Computed properties of Ru5Ir2Ni (R-3m)

Ru5Ir2Ni was built from Ru5Co2Ni (R-3m; itself made from IrCoAl2 by substitution) by replacing Co by Ir.

r2SCAN: meta-GGA DFT (VASP), gave the structure
MACE-MPA-0: machine-learned potential, relaxed for itself

Computing times, on virtual CPUs of a shared Intel Xeon server
Method | k-points | One run
r2SCAN (VASP) | 11×11×11 | not given
MACE-MPA-0 | n/a | under 1 s on 1 CPU
PBEsol+DMFT (w2dynamics) | 10×10×10 | 13 min on 16 CPUs
One run is the wall time to compute the 8-atom cell from scratch, at fixed geometry with those k-points, plus any analysis of its bands, orbitals and charges, which differs between methods. DMFT's k-points and times are for primitive cells, which can have fewer atoms, and one run covers its bands and all the iterations of its loop.

A machine-learned potential finds that this structure, once disturbed, distorts and gains at least 214 meV per atom. The properties listed below are for a state with no moment on Ni. The density of states is a broadened average over interpolated bands, and can be 20% or more from the value at the Fermi level itself.

{"space_group": "R-3m (No. 166, hexagonal axes)", "abc_angstrom": [4.251, 4.251, 21.217], "angles": [90, 90, 120], "sites": [["Ir", "6c", 0, 0, 0.2347], ["Ni", "3a", 0, 0, 0], ["Ru", "6c", 0, 0, 0.3705], ["Ru", "6c", 0, 0, 0.1088], ["Ru", "3b", 0, 0, 0.5]]}

Property | r2SCAN | MACE-MPA-0
Formation energy (eV/atom) | 0.397 | 0.347
Volume per atom (Å³) | 13.84 | 14.11
Bulk modulus (GPa) | n/a | 316
Density of states at E_F (states/eV per atom) | 1.47 | n/a

It has no band gap in r2SCAN, and the states at the Fermi level are mainly Ru d and Ir d. Dynamical mean-field theory (PBEsol+DMFT in w2dynamics; U = 8.5 eV and J = 0.93 eV on Ni d; U = 4.7 eV and J = 0.62 eV on Ru d) describes the paramagnet at 600 K. Such results depend on U and J. The paramagnet is a Fermi liquid. It has a mass enhancement of 1.3 and no large unscreened d moment.

At 0 K, MACE-MPA-0 finds it unstable, with imaginary vibration in a supercell of 32 atoms (down to 58i cm⁻¹). In r2SCAN it is unstable against its elements.